Relaxed structures: CuBi

Films of CuBi with (11-20) faces were cut to different thicknesses. Each has the bulk's composition, and bare surfaces. The in-plane lattice was held at the bulk's, and all atoms relaxed.

CuBi (P63/mmc), relaxed in PBEsol (VASP):
{"group": "P6_3/mmc", "cell": {"a": 4.343, "c": 5.09}, "sites": [["Bi", "2c", "1/3", "2/3", 0.25], ["Cu", "2a", 0, 0, 0]]}

CuBi (P63/mmc), relaxed in PBE+D3 (CP2K):
{"group": "P6_3/mmc", "cell": {"a": 4.408, "c": 5.103}, "sites": [["Bi", "2c", "1/3", "2/3", 0.25], ["Cu", "2a", 0, 0, 0]]}

The (11-20) surface of CuBi (P63/mmc), 4.3 Å film, relaxed in PBEsol (VASP):
8
Lattice="5.0904 0 0 0 7.5223 0 0 0 15.1694" pbc="T T F"
Bi 3.818 1.51 6.527
Bi 1.273 6.013 6.527
Cu 0 3.761 6.822
Cu 2.545 3.761 6.822
Cu 0 0 8.348
Cu 2.545 0 8.348
Bi 1.273 2.252 8.643
Bi 3.818 5.271 8.643

The (11-20) surface of CuBi (P63/mmc), 4.3 Å film, relaxed in PBE+D3 (CP2K):
8
Lattice="5.1024 0 0 0 7.6351 0 0 0 15.1694" pbc="T T F"
Bi 3.827 1.547 6.451
Bi 1.276 6.088 6.451
Cu 0 3.818 6.84
Cu 2.551 3.818 6.84
Cu 0 0 8.33
Cu 2.551 0 8.33
Bi 1.276 2.27 8.719
Bi 3.827 5.365 8.719

The (11-20) surface of CuBi (P63/mmc), 6.5 Å film, relaxed in PBEsol (VASP):
12
Lattice="5.0904 0 0 0 7.5223 0 0 0 17.3388" pbc="T T F"
Bi 3.818 1.275 6.488
Bi 1.273 6.247 6.488
Cu 0 3.761 6.673
Cu 2.545 3.761 6.673
Cu 0 0 8.669
Cu 2.545 0 8.669
Bi 1.273 2.37 8.669
Bi 3.818 5.152 8.669
Cu 0 3.761 10.666
Cu 2.545 3.761 10.666
Bi 3.818 1.275 10.85
Bi 1.273 6.247 10.85

The (11-20) surface of CuBi (P63/mmc), 6.5 Å film, relaxed in PBE+D3 (CP2K):
12
Lattice="5.1024 0 0 0 7.6351 0 0 0 17.3388" pbc="T T F"
Bi 3.827 1.241 6.403
Bi 1.276 6.394 6.403
Cu 0 3.818 6.67
Cu 2.551 3.818 6.67
Cu 0 0 8.669
Cu 2.551 0 8.669
Bi 1.276 2.394 8.669
Bi 3.827 5.241 8.669
Cu 0 3.818 10.669
Cu 2.551 3.818 10.669
Bi 3.827 1.241 10.936
Bi 1.276 6.394 10.936

The (11-20) surface of CuBi (P63/mmc), 8.7 Å film, relaxed in PBEsol (VASP):
16
Lattice="5.0904 0 0 0 7.5223 0 0 0 19.5083" pbc="T T F"
Bi 3.818 1.391 6.545
Bi 1.273 6.131 6.545
Cu 0 3.761 6.698
Cu 2.545 3.761 6.698
Cu 0 0 8.628
Cu 2.545 0 8.628
Bi 1.273 2.38 8.656
Bi 3.818 5.142 8.656
Bi 3.818 1.381 10.852
Cu 0 3.761 10.881
Cu 2.545 3.761 10.881
Bi 1.273 6.141 10.852
Cu 0 0 12.81
Cu 2.545 0 12.81
Bi 1.273 2.37 12.964
Bi 3.818 5.152 12.964

The (11-20) surface of CuBi (P63/mmc), 8.7 Å film, relaxed in PBE+D3 (CP2K):
16
Lattice="5.1024 0 0 0 7.6351 0 0 0 19.5083" pbc="T T F"
Bi 3.827 1.415 6.437
Bi 1.276 6.22 6.437
Cu 0 3.818 6.677
Cu 2.551 3.818 6.677
Cu 0 0 8.568
Cu 2.551 0 8.568
Bi 1.276 2.411 8.672
Bi 3.827 5.224 8.672
Bi 3.827 1.407 10.836
Bi 1.276 6.228 10.836
Cu 0 3.818 10.94
Cu 2.551 3.818 10.94
Cu 0 0 12.831
Cu 2.551 0 12.831
Bi 1.276 2.403 13.072
Bi 3.827 5.232 13.072
